Relaxed structures: TiSn2S3Se3

In TiSn2S3Se3, every Sn atom was replaced by Zr, Hf or W. Each began in the structure of TiSn2S3Se3, and the atoms and the lattice relaxed within its symmetry.

TiSn2S3Se3 (P3m1), relaxed in rev-vdW-DF2 (VASP):
{"group": "P3m1", "cell": {"a": 3.681, "c": 17.868}, "sites": [["S", "1c", "2/3", "1/3", 0.2508], ["S", "1c", "2/3", "1/3", 0.5926], ["S", "1c", "2/3", "1/3", 0.9084], ["Se", "1a", 0, 0, 0.0845], ["Se", "1a", 0, 0, 0.4269], ["Se", "1a", 0, 0, 0.748], ["Sn", "1b", "1/3", "2/3", 0.3346], ["Sn", "1b", "1/3", "2/3", 0.9922], ["Ti", "1b", "1/3", "2/3", 0.662]]}

TiZr2S3Se3 (P3m1), relaxed in rev-vdW-DF2 (VASP):
{"group": "P3m1", "cell": {"a": 3.634, "c": 17.784}, "sites": [["S", "1c", "2/3", "1/3", 0.2511], ["S", "1c", "2/3", "1/3", 0.5896], ["S", "1c", "2/3", "1/3", 0.9118], ["Se", "1a", 0, 0, 0.0874], ["Se", "1a", 0, 0, 0.4266], ["Se", "1a", 0, 0, 0.7479], ["Ti", "1b", "1/3", "2/3", 0.6604], ["Zr", "1b", "1/3", "2/3", 0.3322], ["Zr", "1b", "1/3", "2/3", 0.993]]}

TiHf2S3Se3 (P3m1), relaxed in rev-vdW-DF2 (VASP):
{"group": "P3m1", "cell": {"a": 3.61, "c": 17.844}, "sites": [["Hf", "1b", "1/3", "2/3", 0.3323], ["Hf", "1b", "1/3", "2/3", 0.9935], ["S", "1c", "2/3", "1/3", 0.2521], ["S", "1c", "2/3", "1/3", 0.5889], ["S", "1c", "2/3", "1/3", 0.9133], ["Se", "1a", 0, 0, 0.0864], ["Se", "1a", 0, 0, 0.4252], ["Se", "1a", 0, 0, 0.748], ["Ti", "1b", "1/3", "2/3", 0.6602]]}
